Relaxed structures: TiVAl2

One point defect at a time was put into TiVAl2: Al vacancy; V vacancy. The perfect cell has 36 atoms. Its lattice was held, and the atoms relaxed.

TiVAl2 (P4/mmm), relaxed in r2SCAN:
{"group": "P4/mmm", "cell": {"a": 2.734, "c": 8.036}, "sites": [["Al", "2h", 0.5, 0.5, 0.2598], ["Ti", "1a", 0, 0, 0], ["V", "1b", 0, 0, 0.5]]}

TiVAl2 (P4/mmm), relaxed in PBEsol:
{"group": "P4/mmm", "cell": {"a": 2.72, "c": 7.999}, "sites": [["Al", "2h", 0.5, 0.5, 0.2596], ["Ti", "1a", 0, 0, 0], ["V", "1b", 0, 0, 0.5]]}

TiVAl2 (P4/mmm), relaxed in r2SCAN+D3(BJ):
{"group": "P4/mmm", "cell": {"a": 2.717, "c": 7.987}, "sites": [["Al", "2h", 0.5, 0.5, 0.2596], ["Ti", "1a", 0, 0, 0], ["V", "1b", 0, 0, 0.5]]}

A neutral Al vacancy in TiVAl2 (P4/mmm), 36-atom cell, relaxed in r2SCAN:
{"group": "P4mm", "cell": {"a": 8.203, "c": 8.036}, "sites": [["Al", "1a", 0, 0, 0.7399], ["Al", "4d", 0.3324, 0.3324, 0.2601], ["Al", "4d", 0.3334, 0.3334, 0.7401], ["Al", "4e", 0, 0.3311, 0.7398], ["Al", "4e", 0, 0.3331, 0.2605], ["Ti", "1b", 0.5, 0.5, 0.0053], ["Ti", "4d", 0.1667, 0.1667, 0.0044], ["Ti", "4f", 0.1669, 0.5, 0.9977], ["V", "1b", 0.5, 0.5, 0.4961], ["V", "4d", 0.1654, 0.1654, 0.4953], ["V", "4f", 0.1672, 0.5, 0.5017]]}

A neutral Al vacancy in TiVAl2 (P4/mmm), 36-atom cell, relaxed in PBEsol:
{"group": "P4mm", "cell": {"a": 8.159, "c": 7.999}, "sites": [["Al", "1a", 0, 0, 0.7411], ["Al", "4d", 0.3324, 0.3324, 0.26], ["Al", "4d", 0.3332, 0.3332, 0.7401], ["Al", "4e", 0, 0.3314, 0.7401], ["Al", "4e", 0, 0.3319, 0.2599], ["Ti", "1b", 0.5, 0.5, 0.0049], ["Ti", "4d", 0.1666, 0.1666, 0.0046], ["Ti", "4f", 0.1668, 0.5, 0.9985], ["V", "1b", 0.5, 0.5, 0.4963], ["V", "4d", 0.1647, 0.1647, 0.4954], ["V", "4f", 0.1666, 0.5, 0.5009]]}

A neutral Al vacancy in TiVAl2 (P4/mmm), 36-atom cell, relaxed in r2SCAN+D3(BJ):
{"group": "P4mm", "cell": {"a": 8.152, "c": 7.987}, "sites": [["Al", "1a", 0, 0, 0.7403], ["Al", "4d", 0.3325, 0.3325, 0.2599], ["Al", "4d", 0.3333, 0.3333, 0.7403], ["Al", "4e", 0, 0.331, 0.74], ["Al", "4e", 0, 0.3329, 0.2602], ["Ti", "1b", 0.5, 0.5, 0.005], ["Ti", "4d", 0.1664, 0.1664, 0.0048], ["Ti", "4f", 0.1669, 0.5, 0.9978], ["V", "1b", 0.5, 0.5, 0.4963], ["V", "4d", 0.1651, 0.1651, 0.4949], ["V", "4f", 0.167, 0.5, 0.5016]]}

A neutral V vacancy in TiVAl2 (P4/mmm), 36-atom cell, relaxed in r2SCAN:
{"group": "P4/mmm", "cell": {"a": 8.203, "c": 8.036}, "sites": [["Al", "2h", 0.5, 0.5, 0.2598], ["Al", "8r", 0.167, 0.167, 0.2636], ["Al", "8t", 0.1686, 0.5, 0.2585], ["Ti", "1a", 0, 0, 0], ["Ti", "4j", 0.3344, 0.3344, 0], ["Ti", "4l", 0, 0.3317, 0], ["V", "4k", 0.3343, 0.3343, 0.5], ["V", "4m", 0, 0.3437, 0.5]]}

A neutral V vacancy in TiVAl2 (P4/mmm), 36-atom cell, relaxed in PBEsol:
{"group": "P4/mmm", "cell": {"a": 8.159, "c": 7.999}, "sites": [["Al", "2h", 0.5, 0.5, 0.2599], ["Al", "8r", 0.1667, 0.1667, 0.2641], ["Al", "8t", 0.1684, 0.5, 0.2585], ["Ti", "1a", 0, 0, 0], ["Ti", "4j", 0.3344, 0.3344, 0], ["Ti", "4l", 0, 0.3314, 0], ["V", "4k", 0.3343, 0.3343, 0.5], ["V", "4m", 0, 0.3436, 0.5]]}

A neutral V vacancy in TiVAl2 (P4/mmm), 36-atom cell, relaxed in r2SCAN+D3(BJ):
{"group": "P4/mmm", "cell": {"a": 8.152, "c": 7.987}, "sites": [["Al", "2h", 0.5, 0.5, 0.2597], ["Al", "8r", 0.1666, 0.1666, 0.2638], ["Al", "8t", 0.1684, 0.5, 0.2585], ["Ti", "1a", 0, 0, 0], ["Ti", "4j", 0.3343, 0.3343, 0], ["Ti", "4l", 0, 0.3316, 0], ["V", "4k", 0.3342, 0.3342, 0.5], ["V", "4m", 0, 0.3427, 0.5]]}
